Crystal record: HfGaZn (Imma)

HfGaZn was modelled from HfGaAl (Imma) by replacing Al by Zn.

The geometry is from r2SCAN (500 eV cutoff) under symmetry constraints. Values from the hybrid HSE06 follow a separate relaxation.

Computing times, on virtual CPUs of a shared AMD EPYC server
Method | k-points | One run
r2SCAN | 10×10×10 | 1.9 min on 1 CPU
r2SCAN+SOC | 10×10×10 | 2.1 min on 2 CPUs
HSE06 | 8×8×8 | 52 s on 8 CPUs
HISS | 8×8×8 | 51 s on 8 CPUs
One run is the wall time to compute the 6-atom cell from scratch, at fixed geometry with those k-points, plus any analysis of its bands, orbitals and charges, which differs between methods.

The plasma energy is the unscreened one, from the bands' slopes on the Fermi surface, which was sampled on a fine grid of its own, and not on the k-mesh. It is not the plasmon's energy, which is shifted by transitions between bands. Among metals that have been measured, Drude fits to optical data mostly come within 10% of such values for simple and noble metals. They are up to about 40% lower for transition metals and their compounds, and lower still for strongly correlated ones. The mean over directions is a root mean square. Spin-orbit coupling can matter with Hf: in tests on metals with 5d elements, it lowered the plasma energy by 5% typically and 17% at most. The resistivity is only the part that phonons cause in a perfect, ordered crystal, by the Boltzmann equation with harmonic phonons and no thermal expansion. In tests, half of 74 compounds measured 1.1 to 2 times r2SCAN's value, or 1.2 to 2.1 times PBEsol's, in part from their defects. A quarter measured more, carbides often several times as much, and a few about a third less than was computed. Spin-orbit coupling is left out, and can matter with Hf: in tests with Ta, W, Re, Ir and Pt, leaving it out put the resistivity 4 to 36% low. The mean over directions is the inverse of the mean conductivity, and is near a polycrystal's value. HSE06 tends to make a metal's bands too wide and its moments too large, so a GGA is often nearer to measurement.

{"space_group": "Imma (No. 74)", "abc_angstrom": [5.11, 5.228, 7.301], "angles": [90, 90, 90], "sites": [["Zn", "4d", 0.25, 0.25, 0.75], ["Ga", "4b", 0, 0, 0.5], ["Hf", "4e", 0, 0.25, 0.1248]]}

At 0 K, r2SCAN finds no imaginary vibration in a supercell of 48 atoms.

Formation energy (eV/atom): r2SCAN gives −0.405, HSE06 gives −0.380
Volume per atom (Å³): r2SCAN gives 16.25, HSE06 gives 16.61
Resistivity from phonons at 300 K (mean over directions), in μΩ cm: r2SCAN gives 23.2
Drude plasma energy (mean over directions), in eV: r2SCAN gives 3.92

It has no band gap in r2SCAN, and the states at the Fermi level are mainly Hf d. It has none in HSE06 or HISS either.